Computed properties of Re2SSeTe2 (P-1)

The starting structure is a calculated one from the Open Quantum Materials Database.

How was it computed?
Structure relaxed by r2SCAN+D3(BJ) in our DFT code. Also run on that structure: the hybrid HSE06+D3(BJ) (our DFT code). Relaxed separately: rVV10 (our DFT code).

Computing times, on virtual CPUs of a shared AMD EPYC server
Method | k-points | One run
r2SCAN+D3(BJ) (our DFT code) | 4×4×4 | 2.2 min on 1 CPU
r2SCAN+D3(BJ) (VASP) | 4×4×4 | not given
rVV10 (our DFT code) | 4×4×4 | 97 s on 1 CPU
mBEEF (VASP) | 4×4×4 | not given
r2SCAN (our DFT code) | 4×4×4 | 74 s on 1 CPU
HISS (our DFT code) | 3×3×3 | 90 s on 2 CPUs
HSE06+D3(BJ) (our DFT code) | 3×3×3 | 78 s on 2 CPUs
One run is the wall time to compute the 12-atom cell from scratch, at fixed geometry with those k-points, plus any analysis of its bands, orbitals and charges, which differs between methods. Semilocal runs correct the energies, forces and stresses of HISS (our DFT code) and HSE06+D3(BJ) (our DFT code) for a coarse k-mesh, and a single run's time leaves them out.

Spin-orbit coupling is left out of the properties listed below, though the crystal holds Re and Te. The formation energy's elemental references include the S8 molecule. The HSE06+D3(BJ) k-mesh is coarse, which can put its gap about 0.05 eV off.

Where are the atoms?
data_Re2SSeTe2
_symmetry_space_group_name_H-M 'P-1'
_symmetry_Int_Tables_number 2
_cell_length_a 6.775
_cell_length_b 6.812
_cell_length_c 6.99
_cell_angle_alpha 90.58
_cell_angle_beta 118.53
_cell_angle_gamma 104.47
loop_
_atom_site_label
_atom_site_fract_x
_atom_site_fract_y
_atom_site_fract_z
S1 0.2288 0.2639 0.0968
Se1 0.7663 0.2523 0.144
Te1 0.2526 0.2124 0.6284
Te2 0.2774 0.7627 0.4
Re1 0.0106 0.0051 0.1977
Re2 0.4272 0.0117 0.174

What does the calculation predict?
Band gap (eV): r2SCAN+D3(BJ) gives 0.75, HSE06+D3(BJ) gives 1.12, rVV10 gives 0.58
Formation energy (eV/atom): r2SCAN+D3(BJ) gives −0.377, rVV10 gives −0.254
Volume per atom (Å³): r2SCAN+D3(BJ) gives 22.60, rVV10 gives 23.49
Bulk modulus (GPa): rVV10 gives 50

In r2SCAN+D3(BJ) the gap is indirect; the valence edge is mainly Te p; the conduction edge is mainly Re d. The machine-learned potential MACE-MPA-0+D3(BJ) disagrees on the bulk modulus, giving 81 GPa.

What is known of its stability?
At 0 K, rVV10 finds no imaginary vibration at the zone centre.